Relaxed structures: Sc4PtIn3

Films of Sc4PtIn3 with (110) faces were cut to different thicknesses. Each has the bulk's composition, and bare surfaces. Indices refer to the conventional cell of the ordered crystal (P4/mmm). The in-plane lattice was held at the bulk's, and all atoms relaxed.

Sc4PtIn3 (P4/mmm), relaxed in PBEsol:
{"group": "P4/mmm", "cell": {"a": 3.223, "c": 15.864}, "sites": [["In", "1d", 0.5, 0.5, 0.5], ["In", "2h", 0.5, 0.5, 0.2374], ["Pt", "1c", 0.5, 0.5, 0], ["Sc", "2g", 0, 0, 0.1031], ["Sc", "2g", 0, 0, 0.3685]]}

The (110) surface of Sc4PtIn3 (P4/mmm), 4.6 Å film, relaxed in r2SCAN:
16
Lattice="16.0338 0 0 0 4.6013 0 0 0 15.279" pbc="T T F"
Sc 1.597 2.301 6.439
Sc 14.436 2.301 6.439
Sc 5.888 2.301 6.471
Sc 10.146 2.301 6.471
In 3.781 0 6.555
In 8.017 0 6.571
In 12.252 0 6.555
Pt 0 0 6.74
Pt 0 2.301 8.539
In 3.781 2.301 8.724
In 8.017 2.301 8.708
In 12.252 2.301 8.724
Sc 1.597 0 8.84
Sc 5.888 0 8.808
Sc 10.146 0 8.808
Sc 14.436 0 8.84

The (110) surface of Sc4PtIn3 (P4/mmm), 4.6 Å film, relaxed in PBEsol:
16
Lattice="15.8632 0 0 0 4.558 0 0 0 15.279" pbc="T T F"
Sc 1.588 2.279 6.44
Sc 14.275 2.279 6.44
Sc 5.827 2.279 6.482
Sc 10.036 2.279 6.482
In 3.742 0 6.559
In 7.932 0 6.574
In 12.121 0 6.559
Pt 0 0 6.746
Pt 0 2.279 8.533
In 3.742 2.279 8.72
In 7.932 2.279 8.705
In 12.121 2.279 8.72
Sc 1.588 0 8.839
Sc 5.827 0 8.797
Sc 10.036 0 8.797
Sc 14.275 0 8.839

The (110) surface of Sc4PtIn3 (P4/mmm), 6.8 Å film, relaxed in r2SCAN:
24
Lattice="16.0338 0 0 0 4.6013 0 0 0 17.558" pbc="T T F"
In 3.818 0 6.442
In 12.216 0 6.442
Sc 1.587 2.301 6.408
Sc 14.447 2.301 6.408
In 8.017 0 6.465
Sc 5.925 2.301 6.472
Sc 10.109 2.301 6.472
Pt 0 0 6.722
Sc 1.646 0 8.779
Sc 5.874 0 8.779
Sc 10.16 0 8.779
Sc 14.388 0 8.779
Pt 0 2.301 8.779
In 3.788 2.301 8.779
In 8.017 2.301 8.779
In 12.246 2.301 8.779
Pt 0 0 10.836
In 3.818 0 11.116
In 8.017 0 11.093
In 12.216 0 11.116
Sc 1.587 2.301 11.15
Sc 5.925 2.301 11.086
Sc 10.109 2.301 11.086
Sc 14.447 2.301 11.15

The (110) surface of Sc4PtIn3 (P4/mmm), 6.8 Å film, relaxed in PBEsol:
24
Lattice="15.8632 0 0 0 4.558 0 0 0 17.558" pbc="T T F"
Sc 1.573 2.279 6.421
Sc 14.29 2.279 6.421
In 3.781 0 6.465
In 7.932 0 6.49
In 12.082 0 6.465
Sc 5.861 2.279 6.504
Sc 10.002 2.279 6.504
Pt 0 0 6.736
Sc 1.644 0 8.779
Sc 5.813 0 8.779
Sc 10.05 0 8.779
Sc 14.219 0 8.779
Pt 0 2.279 8.779
In 3.744 2.279 8.779
In 7.932 2.279 8.779
In 12.119 2.279 8.779
Pt 0 0 10.822
In 3.781 0 11.093
In 7.932 0 11.068
In 12.082 0 11.093
Sc 1.573 2.279 11.137
Sc 5.861 2.279 11.055
Sc 10.002 2.279 11.055
Sc 14.29 2.279 11.137

The (110) surface of Sc4PtIn3 (P4/mmm), 9.1 Å film, relaxed in r2SCAN:
32
Lattice="16.0338 0 0 0 4.6013 0 0 0 19.837" pbc="T T F"
In 3.812 0 6.433
In 12.222 0 6.433
Sc 1.584 2.301 6.39
Sc 14.45 2.301 6.39
In 8.017 0 6.524
Sc 5.934 2.301 6.453
Sc 10.1 2.301 6.453
Pt 0 0 6.72
In 3.779 2.301 8.659
In 8.017 2.301 8.738
In 12.254 2.301 8.659
Sc 1.649 0 8.767
Sc 5.849 0 8.811
Sc 10.185 0 8.811
Sc 14.385 0 8.767
Pt 0 2.301 8.76
Sc 5.849 2.301 11.026
Sc 10.185 2.301 11.026
Pt 0 0 11.077
In 8.017 0 11.099
Sc 1.649 2.301 11.07
Sc 14.385 2.301 11.07
In 3.779 0 11.178
In 12.254 0 11.178
Pt 0 2.301 13.117
In 8.017 2.301 13.313
Sc 1.584 0 13.447
Sc 5.934 0 13.385
Sc 10.1 0 13.385
Sc 14.45 0 13.447
In 3.812 2.301 13.404
In 12.222 2.301 13.404

The (110) surface of Sc4PtIn3 (P4/mmm), 9.1 Å film, relaxed in PBEsol:
32
Lattice="15.8632 0 0 0 4.558 0 0 0 19.837" pbc="T T F"
Sc 1.57 2.279 6.409
Sc 14.293 2.279 6.409
In 3.775 0 6.465
In 12.088 0 6.465
Sc 5.869 2.279 6.502
Sc 9.995 2.279 6.502
In 7.932 0 6.554
Pt 0 0 6.738
In 3.735 2.279 8.682
In 12.128 2.279 8.682
Sc 1.641 0 8.778
Sc 5.787 0 8.824
Sc 10.076 0 8.824
Sc 14.222 0 8.778
Pt 0 2.279 8.76
In 7.932 2.279 8.755
Sc 5.787 2.279 11.013
Sc 10.076 2.279 11.013
Pt 0 0 11.077
In 7.932 0 11.082
Sc 1.641 2.279 11.059
Sc 14.222 2.279 11.059
In 3.735 0 11.155
In 12.128 0 11.155
Pt 0 2.279 13.099
Sc 5.869 0 13.335
Sc 9.995 0 13.335
In 7.932 2.279 13.283
Sc 1.57 0 13.428
Sc 14.293 0 13.428
In 3.775 2.279 13.372
In 12.088 2.279 13.372

The (110) surface of Sc4PtIn3 (P4/mmm), 11.4 Å film, relaxed in r2SCAN:
40
Lattice="16.0338 0 0 0 4.6013 0 0 0 22.116" pbc="T T F"
In 3.817 0 6.394
In 12.217 0 6.394
Sc 1.608 2.301 6.402
Sc 5.92 2.301 6.424
Sc 10.113 2.301 6.424
Sc 14.426 2.301 6.402
In 8.017 0 6.467
Pt 0 0 6.727
In 3.799 2.301 8.668
In 8.017 2.301 8.729
In 12.235 2.301 8.668
Sc 1.657 0 8.761
Sc 5.879 0 8.775
Sc 10.155 0 8.775
Sc 14.377 0 8.761
Pt 0 2.301 8.792
Pt 0 0 11.058
In 3.799 0 11.058
In 8.017 0 11.058
In 12.235 0 11.058
Sc 1.666 2.301 11.058
Sc 5.879 2.301 11.058
Sc 10.155 2.301 11.058
Sc 14.368 2.301 11.058
Sc 5.879 0 13.341
Sc 10.155 0 13.341
Pt 0 2.301 13.324
Sc 1.657 0 13.355
Sc 14.377 0 13.355
In 3.799 2.301 13.448
In 8.017 2.301 13.387
In 12.235 2.301 13.448
Pt 0 0 15.389
In 8.017 0 15.649
In 3.817 0 15.722
In 12.217 0 15.722
Sc 1.608 2.301 15.714
Sc 5.92 2.301 15.692
Sc 10.113 2.301 15.692
Sc 14.426 2.301 15.714

The (110) surface of Sc4PtIn3 (P4/mmm), 11.4 Å film, relaxed in PBEsol:
40
Lattice="15.8632 0 0 0 4.558 0 0 0 22.116" pbc="T T F"
In 3.786 0 6.445
In 12.077 0 6.445
Sc 1.59 2.279 6.438
Sc 14.273 2.279 6.438
In 7.932 0 6.51
Sc 5.862 2.279 6.48
Sc 10.002 2.279 6.48
Pt 0 0 6.761
In 3.758 2.279 8.699
In 12.105 2.279 8.699
Sc 1.652 0 8.785
Sc 5.821 0 8.8
Sc 10.042 0 8.8
Sc 14.211 0 8.785
Pt 0 2.279 8.805
In 7.932 2.279 8.761
Pt 0 0 11.058
In 3.76 0 11.058
In 7.932 0 11.058
In 12.103 0 11.058
Sc 1.659 2.279 11.058
Sc 5.816 2.279 11.058
Sc 10.047 2.279 11.058
Sc 14.204 2.279 11.058
Sc 1.652 0 13.331
Sc 5.821 0 13.316
Sc 10.042 0 13.316
Sc 14.211 0 13.331
Pt 0 2.279 13.311
In 3.758 2.279 13.417
In 7.932 2.279 13.356
In 12.105 2.279 13.417
Pt 0 0 15.355
In 7.932 0 15.606
Sc 5.862 2.279 15.636
Sc 10.002 2.279 15.636
In 3.786 0 15.671
In 12.077 0 15.671
Sc 1.59 2.279 15.678
Sc 14.273 2.279 15.678
